Relaxed structures: CaTiN2

In CaTiN2, every Ca atom was replaced by Mg, Sr or Ba. Each began in the structure of CaTiN2, and the atoms and the lattice relaxed within its symmetry.

CaTiN2 (Pmmn), relaxed in PBEsol (Quantum ESPRESSO):
{"group": "Pmmn", "origin": 2, "cell": {"a": 3.584, "b": 3.904, "c": 7.483}, "sites": [["Ca", "2a", 0.25, 0.25, 0.1511], ["N", "2a", 0.25, 0.25, 0.837], ["N", "2b", 0.25, 0.75, 0.5299], ["Ti", "2a", 0.25, 0.25, 0.5921]]}

CaTiN2 (Pmmn), relaxed in LDA (SIESTA):
{"group": "Pmmn", "origin": 2, "cell": {"a": 3.515, "b": 3.903, "c": 7.439}, "sites": [["Ca", "2a", 0.25, 0.25, 0.1513], ["N", "2a", 0.25, 0.25, 0.8382], ["N", "2b", 0.25, 0.75, 0.5368], ["Ti", "2a", 0.25, 0.25, 0.5923]]}

MgTiN2 (Pmmn), unstable to distortion according to a learned potential, relaxed in LDA (SIESTA):
{"group": "Pmmn", "origin": 2, "cell": {"a": 3.298, "b": 3.821, "c": 7.349}, "sites": [["Mg", "2a", 0.25, 0.25, 0.1314], ["N", "2a", 0.25, 0.25, 0.853], ["N", "2b", 0.25, 0.75, 0.5486], ["Ti", "2a", 0.25, 0.25, 0.6023]]}

SrTiN2 (P4/nmm), relaxed in LDA (SIESTA):
{"group": "P4/nmm", "origin": 2, "cell": {"a": 3.83, "c": 7.593}, "sites": [["N", "2b", 0.25, 0.75, 0.5], ["N", "2c", 0.25, 0.25, 0.1742], ["Sr", "2c", 0.25, 0.25, 0.8382], ["Ti", "2c", 0.25, 0.25, 0.4139]]}

BaTiN2 (P4/nmm), relaxed in PBEsol (Quantum ESPRESSO):
{"group": "P4/nmm", "origin": 2, "cell": {"a": 3.962, "c": 7.964}, "sites": [["Ba", "2c", 0.25, 0.25, 0.8309], ["N", "2b", 0.25, 0.75, 0.5], ["N", "2c", 0.25, 0.25, 0.194], ["Ti", "2c", 0.25, 0.25, 0.4215]]}
